Relaxed structures: SiO2

In SiO2, one Si atom in 16 was replaced by C or P. All runs used one cell of 48 atoms, in which the atoms and the lattice relaxed.

SiO2 (P41212), relaxed in SG4 (VASP):
{"group": "P4_12_12", "cell": {"a": 5.088, "c": 7.119}, "sites": [["O", "8b", 0.0865, 0.2424, 0.3295], ["Si", "4a", 0.2093, 0.7907, 0.75]]}

SiO2 (P41212), relaxed in optB88-vdW (CP2K):
{"group": "P4_12_12", "cell": {"a": 4.886, "c": 6.736}, "sites": [["O", "8b", 0.1365, 0.2321, 0.3051], ["Si", "4a", 0.1845, 0.8155, 0.75]]}

C substituting for Si in SiO2 (P41212), 1 in 16, relaxed in r2SCAN (our DFT code):
{"group": "C2", "cell": {"a": 13.591, "b": 13.765, "c": 9.683, "beta": 134.45}, "sites": [["C", "2a", 0, 0.1203, 0], ["O", "4c", 0.0494, 0.5079, 0.1746], ["O", "4c", 0.0618, 0.0962, 0.4338], ["O", "4c", 0.0635, 0.062, 0.1611], ["O", "4c", 0.0638, 0.5825, 0.439], ["O", "4c", 0.0993, 0.1769, 0.0327], ["O", "4c", 0.1251, 0.6426, 0.0651], ["O", "4c", 0.1252, 0.2234, 0.6816], ["O", "4c", 0.1256, 0.7107, 0.684], ["O", "4c", 0.126, 0.9265, 0.4033], ["O", "4c", 0.127, 0.3995, 0.4594], ["O", "4c", 0.1296, 0.4562, 0.8011], ["O", "4c", 0.1301, 0.9861, 0.8569], ["O", "4c", 0.1672, 0.8266, 0.0339], ["O", "4c", 0.1778, 0.7713, 0.3048], ["O", "4c", 0.2048, 0.3472, 0.0807], ["O", "4c", 0.2092, 0.2854, 0.3414], ["Si", "2a", 0, 0.5764, 0], ["Si", "2b", 0, 0.1584, 0.5], ["Si", "2b", 0, 0.6464, 0.5], ["Si", "4c", 0.0262, 0.4867, 0.3145], ["Si", "4c", 0.0279, 0.019, 0.2801], ["Si", "4c", 0.2118, 0.7402, 0.1814], ["Si", "4c", 0.222, 0.2534, 0.1957], ["Si", "4c", 0.2402, 0.9025, 0.0017], ["Si", "4c", 0.2406, 0.8467, 0.4769]]}

C substituting for Si in SiO2 (P41212), 1 in 16, relaxed in PBEsol (our DFT code):
{"group": "C2", "cell": {"a": 13.735, "b": 13.864, "c": 9.771, "beta": 134.55}, "sites": [["C", "2a", 0, 0.1228, 0], ["O", "4c", 0.0453, 0.5077, 0.1708], ["O", "4c", 0.0583, 0.0952, 0.4295], ["O", "4c", 0.0609, 0.5816, 0.4351], ["O", "4c", 0.0624, 0.0648, 0.1599], ["O", "4c", 0.0992, 0.1789, 0.0341], ["O", "4c", 0.1253, 0.2225, 0.6788], ["O", "4c", 0.126, 0.4, 0.4572], ["O", "4c", 0.1261, 0.7091, 0.682], ["O", "4c", 0.1265, 0.6424, 0.071], ["O", "4c", 0.1266, 0.9286, 0.4003], ["O", "4c", 0.13, 0.4538, 0.8005], ["O", "4c", 0.1301, 0.9846, 0.8615], ["O", "4c", 0.1675, 0.8249, 0.0369], ["O", "4c", 0.1794, 0.7719, 0.3087], ["O", "4c", 0.2083, 0.3461, 0.0822], ["O", "4c", 0.2105, 0.2889, 0.3411], ["Si", "2a", 0, 0.5767, 0], ["Si", "2b", 0, 0.157, 0.5], ["Si", "2b", 0, 0.645, 0.5], ["Si", "4c", 0.0237, 0.486, 0.3114], ["Si", "4c", 0.0264, 0.0195, 0.276], ["Si", "4c", 0.2129, 0.7398, 0.186], ["Si", "4c", 0.2233, 0.2538, 0.1974], ["Si", "4c", 0.2393, 0.9004, 0.0033], ["Si", "4c", 0.2411, 0.8487, 0.4778]]}

C substituting for Si in SiO2 (P41212), 1 in 16, relaxed in SG4 (VASP):
{"group": "C2", "cell": {"a": 13.882, "b": 13.98, "c": 9.866, "beta": 134.6}, "sites": [["C", "2a", 0, 0.1258, 0], ["O", "4c", 0.0394, 0.5097, 0.1653], ["O", "4c", 0.0514, 0.093, 0.4219], ["O", "4c", 0.0546, 0.5799, 0.428], ["O", "4c", 0.0585, 0.0684, 0.1574], ["O", "4c", 0.1004, 0.1817, 0.0399], ["O", "4c", 0.1248, 0.4016, 0.4512], ["O", "4c", 0.1257, 0.2198, 0.6733], ["O", "4c", 0.127, 0.7064, 0.6772], ["O", "4c", 0.1274, 0.6434, 0.0792], ["O", "4c", 0.1276, 0.9315, 0.3957], ["O", "4c", 0.1289, 0.981, 0.8664], ["O", "4c", 0.1303, 0.4502, 0.8039], ["O", "4c", 0.1713, 0.8223, 0.0427], ["O", "4c", 0.1829, 0.7747, 0.3133], ["O", "4c", 0.215, 0.2935, 0.3438], ["O", "4c", 0.2151, 0.3439, 0.088], ["Si", "2a", 0, 0.5781, 0], ["Si", "2b", 0, 0.1546, 0.5], ["Si", "2b", 0, 0.6429, 0.5], ["Si", "4c", 0.0205, 0.4856, 0.3063], ["Si", "4c", 0.0243, 0.0196, 0.2714], ["Si", "4c", 0.2147, 0.7395, 0.1919], ["Si", "4c", 0.2258, 0.2544, 0.2018], ["Si", "4c", 0.2383, 0.8976, 0.0036], ["Si", "4c", 0.2415, 0.8516, 0.4787]]}

C substituting for Si in SiO2 (P41212), 1 in 16, relaxed in r2SCAN+D4 (our DFT code):
{"group": "C2", "cell": {"a": 13.382, "b": 13.646, "c": 9.561, "beta": 134.27}, "sites": [["C", "2a", 0, 0.1138, 0], ["O", "4c", 0.0556, 0.5078, 0.1799], ["O", "4c", 0.0654, 0.0548, 0.1627], ["O", "4c", 0.0682, 0.0982, 0.4408], ["O", "4c", 0.0702, 0.5855, 0.4462], ["O", "4c", 0.0995, 0.1706, 0.0296], ["O", "4c", 0.1239, 0.6434, 0.0566], ["O", "4c", 0.1244, 0.2264, 0.6862], ["O", "4c", 0.1248, 0.7149, 0.6879], ["O", "4c", 0.1264, 0.923, 0.4129], ["O", "4c", 0.1274, 0.3991, 0.4638], ["O", "4c", 0.1302, 0.4623, 0.8], ["O", "4c", 0.1307, 0.9872, 0.8463], ["O", "4c", 0.1642, 0.831, 0.0315], ["O", "4c", 0.1758, 0.7687, 0.3036], ["O", "4c", 0.194, 0.3466, 0.0677], ["O", "4c", 0.2015, 0.2814, 0.3342], ["Si", "2a", 0, 0.5765, 0], ["Si", "2b", 0, 0.1611, 0.5], ["Si", "2b", 0, 0.65, 0.5], ["Si", "4c", 0.0295, 0.4887, 0.3193], ["Si", "4c", 0.0301, 0.0172, 0.2873], ["Si", "4c", 0.2104, 0.7416, 0.177], ["Si", "4c", 0.2177, 0.2519, 0.1888], ["Si", "4c", 0.242, 0.8439, 0.4797], ["Si", "4c", 0.2422, 0.9053, 0.0021]]}

C substituting for Si in SiO2 (P41212), 1 in 16, relaxed in HSE06 (our DFT code):
{"group": "C2", "cell": {"a": 13.839, "b": 13.941, "c": 9.836, "beta": 134.59}, "sites": [["C", "2a", 0, 0.1264, 0], ["O", "4c", 0.0391, 0.5102, 0.1651], ["O", "4c", 0.0504, 0.0923, 0.4208], ["O", "4c", 0.0532, 0.5797, 0.4268], ["O", "4c", 0.0573, 0.0691, 0.1564], ["O", "4c", 0.1005, 0.1822, 0.0413], ["O", "4c", 0.1257, 0.4023, 0.451], ["O", "4c", 0.1259, 0.2189, 0.6726], ["O", "4c", 0.1268, 0.9315, 0.3938], ["O", "4c", 0.127, 0.6437, 0.0794], ["O", "4c", 0.1273, 0.706, 0.6765], ["O", "4c", 0.1291, 0.9808, 0.8678], ["O", "4c", 0.1296, 0.4493, 0.8047], ["O", "4c", 0.1728, 0.8218, 0.0433], ["O", "4c", 0.1834, 0.7754, 0.3128], ["O", "4c", 0.2163, 0.2936, 0.3456], ["O", "4c", 0.2163, 0.3439, 0.0901], ["Si", "2a", 0, 0.5782, 0], ["Si", "2b", 0, 0.154, 0.5], ["Si", "2b", 0, 0.6429, 0.5], ["Si", "4c", 0.0206, 0.4856, 0.306], ["Si", "4c", 0.0237, 0.0196, 0.2704], ["Si", "4c", 0.2149, 0.7393, 0.1918], ["Si", "4c", 0.2261, 0.2545, 0.2028], ["Si", "4c", 0.2385, 0.8974, 0.0032], ["Si", "4c", 0.2408, 0.8518, 0.4777]]}

C substituting for Si in SiO2 (P41212), 1 in 16, relaxed in optB88-vdW (CP2K):
{"group": "C2", "cell": {"a": 13.337, "b": 13.594, "c": 9.527, "beta": 134.26}, "sites": [["C", "2a", 0, 0.1104, 0], ["O", "4c", 0.0612, 0.5054, 0.1847], ["O", "4c", 0.0706, 0.0498, 0.1671], ["O", "4c", 0.0744, 0.1002, 0.4479], ["O", "4c", 0.0759, 0.588, 0.4523], ["O", "4c", 0.0987, 0.1679, 0.0229], ["O", "4c", 0.1231, 0.6418, 0.0489], ["O", "4c", 0.1238, 0.7184, 0.6921], ["O", "4c", 0.1241, 0.2295, 0.6905], ["O", "4c", 0.1242, 0.9197, 0.4194], ["O", "4c", 0.1292, 0.4651, 0.7955], ["O", "4c", 0.1304, 0.3982, 0.4715], ["O", "4c", 0.133, 0.9914, 0.843], ["O", "4c", 0.1598, 0.833, 0.0241], ["O", "4c", 0.1702, 0.7666, 0.2968], ["O", "4c", 0.1867, 0.349, 0.062], ["O", "4c", 0.1973, 0.2765, 0.3322], ["Si", "2a", 0, 0.5751, 0], ["Si", "2b", 0, 0.1633, 0.5], ["Si", "2b", 0, 0.6525, 0.5], ["Si", "4c", 0.0312, 0.0167, 0.2914], ["Si", "4c", 0.0329, 0.4893, 0.3242], ["Si", "4c", 0.2082, 0.7418, 0.1713], ["Si", "4c", 0.2155, 0.2517, 0.1854], ["Si", "4c", 0.2402, 0.8415, 0.478], ["Si", "4c", 0.2436, 0.9077, 0.002]]}

P substituting for Si in SiO2 (P41212), 1 in 16, relaxed in r2SCAN (our DFT code):
{"group": "C2", "cell": {"a": 13.93, "b": 14.124, "c": 9.913, "beta": 134.53}, "sites": [["O", "4c", 0.0458, 0.525, 0.1693], ["O", "4c", 0.0529, 0.0478, 0.1669], ["O", "4c", 0.0555, 0.0872, 0.4309], ["O", "4c", 0.058, 0.5843, 0.4346], ["O", "4c", 0.1162, 0.1712, 0.0589], ["O", "4c", 0.1221, 0.7129, 0.675], ["O", "4c", 0.1224, 0.216, 0.6739], ["O", "4c", 0.1243, 0.9177, 0.414], ["O", "4c", 0.1244, 0.6563, 0.071], ["O", "4c", 0.127, 0.4612, 0.8134], ["O", "4c", 0.1277, 0.4106, 0.4413], ["O", "4c", 0.1309, 0.9732, 0.848], ["O", "4c", 0.187, 0.8316, 0.0634], ["O", "4c", 0.1975, 0.7769, 0.3285], ["O", "4c", 0.2008, 0.3393, 0.0702], ["O", "4c", 0.2039, 0.2883, 0.3305], ["P", "2a", 0, 0.1108, 0], ["Si", "2a", 0, 0.5919, 0], ["Si", "2b", 0, 0.1513, 0.5], ["Si", "2b", 0, 0.647, 0.5], ["Si", "4c", 0.0236, 0.0047, 0.2933], ["Si", "4c", 0.0249, 0.4956, 0.3045], ["Si", "4c", 0.2221, 0.7447, 0.1983], ["Si", "4c", 0.2304, 0.2557, 0.2043], ["Si", "4c", 0.2479, 0.8494, 0.4924], ["Si", "4c", 0.248, 0.8999, 0.0084]]}

P substituting for Si in SiO2 (P41212), 1 in 16, relaxed in PBEsol (our DFT code):
{"group": "C2", "cell": {"a": 14.018, "b": 14.202, "c": 9.972, "beta": 134.57}, "sites": [["O", "4c", 0.0461, 0.5268, 0.169], ["O", "4c", 0.0527, 0.0463, 0.1671], ["O", "4c", 0.0552, 0.0867, 0.4305], ["O", "4c", 0.0575, 0.5845, 0.4337], ["O", "4c", 0.1169, 0.1702, 0.0596], ["O", "4c", 0.1219, 0.713, 0.6743], ["O", "4c", 0.122, 0.2156, 0.6731], ["O", "4c", 0.1234, 0.9168, 0.4155], ["O", "4c", 0.1245, 0.6577, 0.0712], ["O", "4c", 0.1267, 0.4612, 0.815], ["O", "4c", 0.1283, 0.4118, 0.4401], ["O", "4c", 0.1315, 0.9724, 0.8469], ["O", "4c", 0.1885, 0.8318, 0.0641], ["O", "4c", 0.1979, 0.7784, 0.3283], ["O", "4c", 0.2001, 0.339, 0.0711], ["O", "4c", 0.2035, 0.2875, 0.3309], ["P", "2a", 0, 0.1098, 0], ["Si", "2a", 0, 0.5938, 0], ["Si", "2b", 0, 0.1505, 0.5], ["Si", "2b", 0, 0.6468, 0.5], ["Si", "4c", 0.0229, 0.0038, 0.293], ["Si", "4c", 0.0247, 0.4964, 0.303], ["Si", "4c", 0.2231, 0.7455, 0.1995], ["Si", "4c", 0.2304, 0.255, 0.2051], ["Si", "4c", 0.2478, 0.85, 0.4931], ["Si", "4c", 0.2488, 0.8993, 0.0076]]}

P substituting for Si in SiO2 (P41212), 1 in 16, relaxed in SG4 (VASP):
{"group": "C2", "cell": {"a": 14.175, "b": 14.335, "c": 10.074, "beta": 134.62}, "sites": [["O", "4c", 0.0412, 0.5312, 0.1643], ["O", "4c", 0.0478, 0.0485, 0.1633], ["O", "4c", 0.0495, 0.0841, 0.4244], ["O", "4c", 0.0517, 0.5823, 0.4276], ["O", "4c", 0.1177, 0.1716, 0.0659], ["O", "4c", 0.1222, 0.2122, 0.6685], ["O", "4c", 0.1225, 0.7098, 0.6699], ["O", "4c", 0.1245, 0.919, 0.4116], ["O", "4c", 0.1249, 0.661, 0.0779], ["O", "4c", 0.1262, 0.4139, 0.4304], ["O", "4c", 0.1272, 0.4593, 0.8218], ["O", "4c", 0.1298, 0.9679, 0.8488], ["O", "4c", 0.1953, 0.8306, 0.0728], ["O", "4c", 0.2044, 0.7817, 0.3353], ["O", "4c", 0.2059, 0.3359, 0.0761], ["O", "4c", 0.2079, 0.2907, 0.3335], ["P", "2a", 0, 0.1114, 0], ["Si", "2a", 0, 0.5975, 0], ["Si", "2b", 0, 0.1474, 0.5], ["Si", "2b", 0, 0.6444, 0.5], ["Si", "4c", 0.0212, 0.0032, 0.2891], ["Si", "4c", 0.0216, 0.497, 0.2967], ["Si", "4c", 0.2264, 0.7461, 0.2061], ["Si", "4c", 0.2326, 0.2543, 0.2089], ["Si", "4c", 0.2485, 0.8969, 0.007], ["Si", "4c", 0.2491, 0.8526, 0.4957]]}

P substituting for Si in SiO2 (P41212), 1 in 16, relaxed in r2SCAN+D4 (our DFT code):
{"group": "C2", "cell": {"a": 13.682, "b": 13.956, "c": 9.766, "beta": 134.37}, "sites": [["O", "4c", 0.0533, 0.5224, 0.1758], ["O", "4c", 0.0576, 0.0419, 0.1712], ["O", "4c", 0.0629, 0.0906, 0.4389], ["O", "4c", 0.0658, 0.5867, 0.4434], ["O", "4c", 0.1158, 0.1668, 0.0522], ["O", "4c", 0.1211, 0.7168, 0.6804], ["O", "4c", 0.122, 0.2208, 0.6793], ["O", "4c", 0.1232, 0.6549, 0.0612], ["O", "4c", 0.1248, 0.9145, 0.4247], ["O", "4c", 0.1275, 0.466, 0.8103], ["O", "4c", 0.1288, 0.4081, 0.4485], ["O", "4c", 0.1316, 0.9767, 0.8394], ["O", "4c", 0.1806, 0.8351, 0.0546], ["O", "4c", 0.1906, 0.7744, 0.3206], ["O", "4c", 0.1919, 0.3414, 0.0621], ["O", "4c", 0.1979, 0.2823, 0.3264], ["P", "2a", 0, 0.1057, 0], ["Si", "2a", 0, 0.5897, 0], ["Si", "2b", 0, 0.1555, 0.5], ["Si", "2b", 0, 0.6502, 0.5], ["Si", "4c", 0.0268, 0.0043, 0.3015], ["Si", "4c", 0.029, 0.4961, 0.3111], ["Si", "4c", 0.2185, 0.7457, 0.1901], ["Si", "4c", 0.2266, 0.2548, 0.1978], ["Si", "4c", 0.2474, 0.8458, 0.4923], ["Si", "4c", 0.2487, 0.9034, 0.0069]]}
